Relaxed structures: WMoRh2

In WMoRh2, every Rh atom was replaced by Ru or Pt. Each began in the structure of WMoRh2, and the atoms and the lattice relaxed within its symmetry.

WMoRh2 (P4/mmm), relaxed in PBEsol (VASP):
{"group": "P4/mmm", "cell": {"a": 2.721, "c": 7.763}, "sites": [["Mo", "1b", 0, 0, 0.5], ["Rh", "2h", 0.5, 0.5, 0.2493], ["W", "1a", 0, 0, 0]]}

WMoRh2 (P4/mmm), relaxed in SOGGA (VASP):
{"group": "P4/mmm", "cell": {"a": 2.714, "c": 7.74}, "sites": [["Mo", "1b", 0, 0, 0.5], ["Rh", "2h", 0.5, 0.5, 0.2495], ["W", "1a", 0, 0, 0]]}

WMoRh2 (P4/mmm), relaxed in LDA (GPAW):
{"group": "P4/mmm", "cell": {"a": 2.703, "c": 7.715}, "sites": [["Mo", "1b", 0, 0, 0.5], ["Rh", "2h", 0.5, 0.5, 0.2492], ["W", "1a", 0, 0, 0]]}

WMoRu2 (P4/mmm), relaxed in SOGGA (VASP):
{"group": "P4/mmm", "cell": {"a": 2.75, "c": 7.593}, "sites": [["Mo", "1b", 0, 0, 0.5], ["Ru", "2h", 0.5, 0.5, 0.2506], ["W", "1a", 0, 0, 0]]}

WMoPt2 (P4/mmm), relaxed in PBEsol (VASP):
{"group": "P4/mmm", "cell": {"a": 2.708, "c": 8.189}, "sites": [["Mo", "1b", 0, 0, 0.5], ["Pt", "2h", 0.5, 0.5, 0.2489], ["W", "1a", 0, 0, 0]]}

WMoPt2 (P4/mmm), relaxed in SOGGA (VASP):
{"group": "P4/mmm", "cell": {"a": 2.7, "c": 8.166}, "sites": [["Mo", "1b", 0, 0, 0.5], ["Pt", "2h", 0.5, 0.5, 0.249], ["W", "1a", 0, 0, 0]]}

WMoPt2 (P4/mmm), held on the lattice of WMoRh2, relaxed in PBEsol (VASP):
{"group": "P4/mmm", "cell": {"a": 2.721, "c": 7.763}, "sites": [["Mo", "1b", 0, 0, 0.5], ["Pt", "2h", 0.5, 0.5, 0.2494], ["W", "1a", 0, 0, 0]]}

WMoPt2 (P4/mmm), held on the lattice of WMoRh2, relaxed in SOGGA (VASP):
{"group": "P4/mmm", "cell": {"a": 2.714, "c": 7.74}, "sites": [["Mo", "1b", 0, 0, 0.5], ["Pt", "2h", 0.5, 0.5, 0.2495], ["W", "1a", 0, 0, 0]]}

WMoPt2 (P4/mmm), held on the lattice of WMoRh2, relaxed in LDA (GPAW):
{"group": "P4/mmm", "cell": {"a": 2.703, "c": 7.715}, "sites": [["Mo", "1b", 0, 0, 0.5], ["Pt", "2h", 0.5, 0.5, 0.2493], ["W", "1a", 0, 0, 0]]}
